Relaxed structures: BaCuAs

One point defect at a time was put into BaCuAs: Cu vacancy; Ba interstitial; O interstitial. The perfect cell has 24 atoms. Its lattice was held, and the atoms relaxed.

BaCuAs (P213), relaxed in r2SCAN:
{"group": "P2_13", "cell": {"a": 6.705}, "sites": [["As", "4a", 0.1747, 0.3253, 0.6747], ["Ba", "4a", 0.1067, 0.1067, 0.1067], ["Cu", "4a", 0.1074, 0.6074, 0.8926]]}

BaCuAs (P213), relaxed in PBEsol:
{"group": "P2_13", "cell": {"a": 6.619}, "sites": [["As", "4a", 0.1751, 0.6751, 0.8249], ["Ba", "4a", 0.1069, 0.8931, 0.3931], ["Cu", "4a", 0.1077, 0.3923, 0.6077]]}

A neutral Cu vacancy in BaCuAs (P213), 24-atom cell, relaxed in r2SCAN:
{"group": "R3", "cell": {"a": 9.482, "c": 23.227}, "sites": [["As", "3a", 0, 0, 0.0829], ["As", "3a", 0, 0, 0.5912], ["As", "9b", 0.1018, 0.7265, 0.472], ["As", "9b", 0.1174, 0.7336, 0.9704], ["Ba", "3a", 0, 0, 0.4478], ["Ba", "3a", 0, 0, 0.9373], ["Ba", "9b", 0.0922, 0.4057, 0.8502], ["Ba", "9b", 0.0964, 0.4032, 0.3542], ["Cu", "3a", 0, 0, 0.3026], ["Cu", "9b", 0.0206, 0.7624, 0.566], ["Cu", "9b", 0.0295, 0.7662, 0.0652]]}

A neutral Cu vacancy in BaCuAs (P213), 24-atom cell, relaxed in PBEsol:
{"group": "R3", "cell": {"a": 9.361, "c": 22.93}, "sites": [["As", "3a", 0, 0, 0.0832], ["As", "3a", 0, 0, 0.5909], ["As", "9b", 0.107, 0.7265, 0.472], ["As", "9b", 0.1171, 0.7339, 0.9705], ["Ba", "3a", 0, 0, 0.4479], ["Ba", "3a", 0, 0, 0.9374], ["Ba", "9b", 0.0924, 0.4068, 0.8505], ["Ba", "9b", 0.0958, 0.4031, 0.3538], ["Cu", "3a", 0, 0, 0.3028], ["Cu", "9b", 0.0217, 0.7627, 0.5657], ["Cu", "9b", 0.028, 0.7644, 0.0656]]}

A neutral Ba interstitial in BaCuAs (P213), 24-atom cell, relaxed in r2SCAN:
25
Lattice="6.705 0 6.705 0 6.705 6.705 -6.705 0 6.705" pbc="T T T"
Ba 0.314 0.273 0.597
Cu -0.372 0.736 3.907
As 1.35 2.42 4.331
Ba -2.286 2.238 5.531
Cu 0.713 4.058 5.99
Ba 0.81 1.253 7.323
As 2.068 4.488 7.991
Ba -4.362 2.45 8.055
As -1.854 0.862 8.869
As 4.523 1.229 8.995
Cu 2.599 2.637 9.527
Ba -0.81 4.002 9.484
Cu -3.161 1.642 10.611
Ba -4.205 6.021 10.773
Cu -0.763 0.733 10.987
Ba 2.448 5.671 11.001
As 1.124 2.271 11.499
As 5.408 5.301 12.174
As -1.221 5.763 12.188
Cu 0.502 4.233 12.777
Ba -2.483 2.927 13.033
Cu -2.956 6.123 13.996
Cu 4.077 6.115 14.056
As 1.961 5.281 14.417
Ba -0.796 4.363 15.903

A neutral Ba interstitial in BaCuAs (P213), 24-atom cell, relaxed in PBEsol:
25
Lattice="6.6193 0 6.6193 0 6.6193 6.6193 -6.6193 0 6.6193" pbc="T T T"
Ba 0.314 0.302 0.631
Cu -0.354 0.72 3.839
As 1.327 2.418 4.215
Ba -2.228 2.214 5.434
Cu 0.704 4.021 5.906
Ba 0.807 1.278 7.189
Ba -4.231 2.447 7.906
As 2.045 4.44 7.89
As -1.776 0.831 8.75
As 4.43 1.185 8.882
Cu 2.55 2.603 9.414
Ba -0.795 3.95 9.366
Cu -3.116 1.597 10.467
Ba -4.181 5.931 10.646
Cu -0.717 0.719 10.859
Ba 2.397 5.586 10.872
As 1.125 2.245 11.384
As 5.33 5.255 12.028
As -1.223 5.697 12.027
Cu 0.466 4.174 12.636
Ba -2.456 2.874 12.86
Cu -2.89 6.022 13.826
Cu 4.006 6.007 13.891
As 1.874 5.238 14.262
Ba -0.813 4.277 15.712

A neutral O interstitial in BaCuAs (P213), 24-atom cell, relaxed in r2SCAN:
{"group": "R3", "cell": {"a": 9.482, "c": 23.227}, "sites": [["As", "3a", 0, 0, 0.087], ["As", "3a", 0, 0, 0.5781], ["As", "9b", 0.1095, 0.7304, 0.4742], ["As", "9b", 0.1107, 0.727, 0.9705], ["Ba", "3a", 0, 0, 0.4378], ["Ba", "3a", 0, 0, 0.9435], ["Ba", "9b", 0.0928, 0.4049, 0.8524], ["Ba", "9b", 0.0941, 0.4143, 0.3536], ["Cu", "3a", 0, 0, 0.3005], ["Cu", "3a", 0, 0, 0.7938], ["Cu", "9b", 0.02, 0.7657, 0.5665], ["Cu", "9b", 0.0283, 0.7638, 0.0668], ["O", "3a", 0, 0, 0.7077]]}

A neutral O interstitial in BaCuAs (P213), 24-atom cell, relaxed in PBEsol:
{"group": "R3", "cell": {"a": 9.361, "c": 22.93}, "sites": [["As", "3a", 0, 0, 0.0874], ["As", "3a", 0, 0, 0.5793], ["As", "9b", 0.1111, 0.7311, 0.4738], ["As", "9b", 0.1113, 0.7278, 0.9706], ["Ba", "3a", 0, 0, 0.4389], ["Ba", "3a", 0, 0, 0.9435], ["Ba", "9b", 0.0922, 0.4116, 0.3535], ["Ba", "9b", 0.0931, 0.4048, 0.8525], ["Cu", "3a", 0, 0, 0.3009], ["Cu", "3a", 0, 0, 0.7934], ["Cu", "9b", 0.0207, 0.7649, 0.5665], ["Cu", "9b", 0.028, 0.7637, 0.0668], ["O", "3a", 0, 0, 0.706]]}
